Relaxed structures: K4OBr2

One point defect at a time was put into K4OBr2: O vacancy; H interstitial. The perfect cell has 35 atoms. Its lattice was held, and the atoms relaxed.

K4OBr2 (I4/mmm), relaxed in r2SCAN:
{"group": "I4/mmm", "cell": {"a": 5.141, "c": 16.525}, "sites": [["Br", "4e", 0, 0, 0.3559], ["K", "4c", 0, 0.5, 0], ["K", "4e", 0, 0, 0.1544], ["O", "2a", 0, 0, 0]]}

K4OBr2 (I4/mmm), relaxed in r2SCAN+rVV10:
{"group": "I4/mmm", "cell": {"a": 5.092, "c": 16.383}, "sites": [["Br", "4e", 0, 0, 0.3561], ["K", "4c", 0, 0.5, 0], ["K", "4e", 0, 0, 0.1552], ["O", "2a", 0, 0, 0]]}

A neutral O vacancy in K4OBr2 (I4/mmm), 35-atom cell, relaxed in r2SCAN:
{"group": "I4/m", "cell": {"a": 11.496, "c": 16.525}, "sites": [["Br", "4e", 0, 0, 0.3658], ["Br", "16i", 0.1011, 0.6982, 0.1438], ["K", "4c", 0, 0.5, 0], ["K", "4e", 0, 0, 0.1773], ["K", "8h", 0.0998, 0.2007, 0.5], ["K", "8h", 0.1047, 0.208, 0], ["K", "16i", 0.0977, 0.6985, 0.3448], ["O", "8h", 0.1002, 0.6995, 0.5]]}

A neutral O vacancy in K4OBr2 (I4/mmm), 35-atom cell, relaxed in PBEsol:
{"group": "I4/m", "cell": {"a": 11.449, "c": 16.371}, "sites": [["Br", "4e", 0, 0, 0.3662], ["Br", "16i", 0.1, 0.7005, 0.143], ["K", "4c", 0, 0.5, 0], ["K", "4e", 0, 0, 0.1778], ["K", "8h", 0.0996, 0.2007, 0.5], ["K", "8h", 0.1049, 0.2081, 0], ["K", "16i", 0.098, 0.6984, 0.3443], ["O", "8h", 0.1008, 0.6992, 0.5]]}

A neutral O vacancy in K4OBr2 (I4/mmm), 35-atom cell, relaxed in r2SCAN+rVV10:
{"group": "I4/m", "cell": {"a": 11.387, "c": 16.383}, "sites": [["Br", "4e", 0, 0, 0.3664], ["Br", "16i", 0.1009, 0.6987, 0.1434], ["K", "4c", 0, 0.5, 0], ["K", "4e", 0, 0, 0.1776], ["K", "8h", 0.0997, 0.2013, 0.5], ["K", "8h", 0.1039, 0.2068, 0], ["K", "16i", 0.0984, 0.6988, 0.344], ["O", "8h", 0.1011, 0.6993, 0.5]]}

A neutral H interstitial in K4OBr2 (I4/mmm), 35-atom cell, relaxed in r2SCAN:
36
Lattice="5.1413 10.2827 0 10.2827 -5.1413 0 -7.712 -2.5707 -8.2625" pbc="T T T"
K 5.131 -2.503 -8.256
O -2.578 2.586 -8.261
K 2.662 -5.137 -8.231
K -5.126 -2.577 -8.193
O 2.58 2.564 -8.216
K -2.632 5.151 -8.221
H 3.161 1.995 -7.705
Br 4.827 0.321 -6.056
Br 5.164 -5.111 -5.92
Br 0.052 0.062 -5.947
Br 0.037 5.079 -5.928
Br 5.06 5.08 -5.943
K -2.544 -2.515 -5.691
K 2.56 -2.536 -5.711
K -2.544 2.472 -5.697
K 7.63 2.58 -5.709
K 2.446 2.743 -5.415
K 10.267 5.137 -2.714
K 0.184 -0.062 -2.601
K 10.245 -0.11 -2.602
K 5.116 0.045 -2.604
K 5.118 5.167 -2.575
Br 7.616 -2.549 -2.398
Br 7.694 2.658 -2.388
Br 2.642 -2.652 -2.347
Br 2.577 2.576 -2.273
Br 2.47 7.81 -2.347
K 10.107 2.403 -0.16
K 13.03 5.316 -0.205
K 5.113 -2.494 -0.019
K 7.687 -0.072 -0.012
O 0.039 0.001 -0.032
O 5.143 -0.001 -0.014
O 10.261 -0.033 -0.028
K 5.13 2.572 -0.028
K 7.63 5.163 -0.014

A neutral H interstitial in K4OBr2 (I4/mmm), 35-atom cell, relaxed in PBEsol:
36
Lattice="5.1202 10.2404 0 10.2404 -5.1202 0 -7.6803 -2.5601 -8.1853" pbc="T T T"
K 2.672 -5.114 -8.139
K -5.105 -2.572 -8.088
O 2.577 2.548 -8.131
K -2.622 5.13 -8.144
H 3.169 1.968 -7.618
Br 4.763 0.37 -6.021
Br 5.158 -5.078 -5.865
Br 0.042 0.052 -5.888
Br 0.036 5.043 -5.87
Br 5.038 5.064 -5.887
K 2.546 -2.508 -5.657
K 7.561 2.57 -5.652
K -2.518 -2.499 -5.632
K -2.518 2.433 -5.644
K 2.438 2.753 -5.36
K 10.226 5.107 -2.691
K 0.212 -0.06 -2.575
K 10.2 -0.124 -2.581
K 5.082 0.032 -2.58
K 5.114 5.146 -2.554
Br 7.566 -2.524 -2.384
Br 7.661 2.653 -2.37
Br 2.636 -2.646 -2.326
Br 2.457 7.783 -2.327
Br 2.561 2.56 -2.248
K 10.054 2.391 -0.167
K 12.979 5.307 -0.228
K 5.091 -2.489 -0.015
K 7.654 -0.086 -0.016
O 0.04 0.002 -0.029
O 5.12 -0.005 -0.013
O 10.219 -0.034 -0.028
K 12.792 0.075 -0.002
K 5.107 2.558 -0.04
O 5.116 5.135 0
K 7.604 5.138 -0.008

A neutral H interstitial in K4OBr2 (I4/mmm), 35-atom cell, relaxed in r2SCAN+rVV10:
36
Lattice="5.0925 10.1849 0 10.1849 -5.0925 0 -7.6387 -2.5462 -8.1917" pbc="T T T"
K 2.629 -5.089 -8.162
K 5.083 -2.476 -8.176
K -2.613 5.102 -8.157
K -5.077 -2.553 -8.142
O 2.563 2.531 -8.122
H 3.144 1.96 -7.611
Br 4.788 0.309 -6.005
Br 5.111 -5.071 -5.87
Br 0.048 0.061 -5.902
Br 0.026 5.048 -5.884
Br 5.018 5.035 -5.895
K 7.578 2.552 -5.655
K -2.528 -2.497 -5.634
K 2.535 -2.516 -5.648
K -2.523 2.461 -5.637
K 2.412 2.723 -5.361
K 10.171 5.088 -2.688
K 0.167 -0.06 -2.597
K 10.154 -0.101 -2.591
K 5.075 0.049 -2.602
K 5.064 5.114 -2.566
Br 7.555 -2.522 -2.375
Br 7.612 2.629 -2.37
Br 2.614 -2.625 -2.325
Br 2.445 7.73 -2.325
Br 2.556 2.556 -2.245
K 10.003 2.387 -0.165
K 12.898 5.27 -0.202
K 5.066 -2.479 -0.023
K 7.616 -0.066 -0.01
O 0.037 -0.001 -0.039
O 5.096 -0.005 -0.02
O 10.167 -0.03 -0.027
K 5.083 2.547 -0.021
O 5.089 5.106 0.001
K 7.566 5.117 -0.016
